Relaxed structures: MoTe2

Sheets with different numbers of (0001) layers were taken from layered MoTe2, stacked as in the bulk. Each sheet stands free in vacuum, and its atoms and in-plane lattice relaxed.

A sheet of MoTe2 (P-6m2), 1 layer, relaxed in r2SCAN+rVV10:
3
Lattice="3.5393 0 0 -1.7697 3.0651 0 0 0 16.6507" pbc="T T F"
Te 0 2.043 6.531
Mo 0 0 8.325
Te 0 2.043 10.119

A sheet of MoTe2 (P-6m2), 1 layer, relaxed in rVV10:
3
Lattice="3.5915 0 0 -1.7957 3.1103 0 0 0 16.6507" pbc="T T F"
Te 0 2.074 6.5
Mo 0 0 8.325
Te 0 2.074 10.151

A sheet of MoTe2 (P-6m2), 2 layers, relaxed in r2SCAN+rVV10:
6
Lattice="3.5404 0 0 -1.7702 3.0661 0 0 0 23.7649" pbc="T T F"
Te 0 2.044 6.54
Mo 0 0 8.333
Te 0 2.044 10.129
Te 0 0 13.635
Mo 0 2.044 15.431
Te 0 0 17.224

A sheet of MoTe2 (P-6m2), 2 layers, relaxed in rVV10:
6
Lattice="3.5947 0 0 -1.7974 3.1131 0 0 0 23.7649" pbc="T T F"
Te 0 2.075 6.498
Mo 0 0 8.322
Te 0 2.075 10.149
Te 0 0 13.615
Mo 0 2.075 15.442
Te 0 0 17.266

A sheet of MoTe2 (P-6m2), 4 layers, relaxed in r2SCAN+rVV10:
12
Lattice="3.5403 0 0 -1.7702 3.066 0 0 0 38.6328" pbc="T T F"
Te 0 2.044 6.535
Mo 0 0 8.328
Te 0 2.044 10.124
Te 0 0 13.617
Mo 0 2.044 15.412
Te 0 0 17.206
Te 0 0 21.427
Mo 0 2.044 23.221
Te 0 0 25.016
Te 0 2.044 28.509
Mo 0 0 30.305
Te 0 2.044 32.098

A sheet of MoTe2 (P-6m2), 4 layers, relaxed in rVV10:
12
Lattice="3.595 0 0 -1.7975 3.1133 0 0 0 38.6328" pbc="T T F"
Te 0 2.076 6.513
Mo 0 0 8.337
Te 0 2.076 10.164
Te 0 0 13.621
Mo 0 2.076 15.448
Te 0 0 17.273
Te 0 0 21.359
Mo 0 2.076 23.185
Te 0 0 25.011
Te 0 2.076 28.469
Mo 0 0 30.296
Te 0 2.076 32.12
